Relaxed structures: FeSi2

The amount of Na in FeSi2 was varied, by putting it in place of one Fe atom in cells of 54, 24 and 12 atoms. In each cell the atoms and the lattice relaxed.

Na substituting for Fe in FeSi2 (P4/mmm), 5.56% Na, relaxed in r2SCAN (our DFT code):
{"group": "I4/mmm", "cell": {"a": 11.438, "c": 10.268}, "sites": [["Fe", "2b", 0, 0, 0.5], ["Fe", "8h", 0.1654, 0.1654, 0.5], ["Fe", "8h", 0.1673, 0.1673, 0], ["Fe", "8i", 0, 0.3346, 0], ["Fe", "8j", 0, 0.3343, 0.5], ["Na", "2a", 0, 0, 0], ["Si", "8g", 0, 0.5, 0.1355], ["Si", "16n", 0, 0.1671, 0.3665], ["Si", "16n", 0, 0.1774, 0.1416], ["Si", "32o", 0.1658, 0.3322, 0.365]]}

Na substituting for Fe in FeSi2 (P4/mmm), 5.56% Na, relaxed in PBEsol (our DFT code):
{"group": "I4/mmm", "cell": {"a": 11.422, "c": 10.264}, "sites": [["Fe", "2b", 0, 0, 0.5], ["Fe", "8h", 0.1654, 0.1654, 0.5], ["Fe", "8h", 0.1671, 0.1671, 0], ["Fe", "8i", 0, 0.3345, 0], ["Fe", "8j", 0, 0.3345, 0.5], ["Na", "2a", 0, 0, 0], ["Si", "8g", 0, 0.5, 0.1359], ["Si", "16n", 0, 0.167, 0.3663], ["Si", "16n", 0, 0.1774, 0.1417], ["Si", "32o", 0.1658, 0.3321, 0.3647]]}

Na substituting for Fe in FeSi2 (P4/mmm), 5.56% Na, relaxed in HSE06 (our DFT code):
{"group": "I4/mmm", "cell": {"a": 11.324, "c": 10.272}, "sites": [["Fe", "2b", 0, 0, 0.5], ["Fe", "8h", 0.1653, 0.1653, 0.5], ["Fe", "8h", 0.1679, 0.1679, 0], ["Fe", "8i", 0, 0.3348, 0], ["Fe", "8j", 0, 0.3339, 0.5], ["Na", "2a", 0, 0, 0], ["Si", "8g", 0, 0.5, 0.1353], ["Si", "16n", 0, 0.1666, 0.3664], ["Si", "16n", 0, 0.1737, 0.1419], ["Si", "32o", 0.1662, 0.3323, 0.365]]}

Na substituting for Fe in FeSi2 (P4/mmm), 12.5% Na, spin-polarized, relaxed in r2SCAN (our DFT code):
{"group": "I4/mmm", "cell": {"a": 7.78, "c": 10.251}, "sites": [["Fe", "2b", 0, 0, 0.5], ["Fe", "4c", 0, 0.5, 0], ["Fe", "8h", 0.2494, 0.2494, 0.5], ["Na", "2a", 0, 0, 0], ["Si", "16n", 0, 0.2505, 0.3685], ["Si", "16n", 0, 0.2691, 0.1399]]}

Na substituting for Fe in FeSi2 (P4/mmm), 12.5% Na, spin-polarized, relaxed in PBEsol (our DFT code):
{"group": "I4/mmm", "cell": {"a": 7.669, "c": 10.334}, "sites": [["Fe", "2b", 0, 0, 0.5], ["Fe", "4c", 0, 0.5, 0], ["Fe", "8h", 0.2496, 0.2496, 0.5], ["Na", "2a", 0, 0, 0], ["Si", "16n", 0, 0.2487, 0.3674], ["Si", "16n", 0, 0.2653, 0.142]]}

Na substituting for Fe in FeSi2 (P4/mmm), 25% Na, spin-polarized, relaxed in r2SCAN (our DFT code):
{"group": "I4/mmm", "cell": {"a": 5.719, "c": 10.155}, "sites": [["Fe", "2b", 0, 0, 0.5], ["Fe", "4c", 0, 0.5, 0], ["Na", "2a", 0, 0, 0], ["Si", "16m", 0.2321, 0.2321, 0.3646]]}

Na substituting for Fe in FeSi2 (P4/mmm), 25% Na, spin-polarized, relaxed in PBEsol (our DFT code):
{"group": "I4/mmm", "cell": {"a": 5.587, "c": 10.297}, "sites": [["Fe", "2b", 0, 0, 0.5], ["Fe", "4c", 0, 0.5, 0], ["Na", "2a", 0, 0, 0], ["Si", "16m", 0.2352, 0.2352, 0.3628]]}

Na substituting for Fe in FeSi2 (P4/mmm), 25% Na, spin-polarized, relaxed in LDA (GPAW) (doubtful):
{"group": "I4/mmm", "cell": {"a": 5.522, "c": 10.29}, "sites": [["Fe", "2b", 0, 0, 0.5], ["Fe", "4c", 0, 0.5, 0], ["Na", "2a", 0, 0, 0], ["Si", "16m", 0.2367, 0.2367, 0.3623]]}

Na substituting for Fe in FeSi2 (P4/mmm), 25% Na, spin-polarized, relaxed in HSE06 (our DFT code):
{"group": "I4/mmm", "cell": {"a": 5.679, "c": 10.194}, "sites": [["Fe", "2b", 0, 0, 0.5], ["Fe", "4c", 0, 0.5, 0], ["Na", "2a", 0, 0, 0], ["Si", "16m", 0.2335, 0.2335, 0.3641]]}
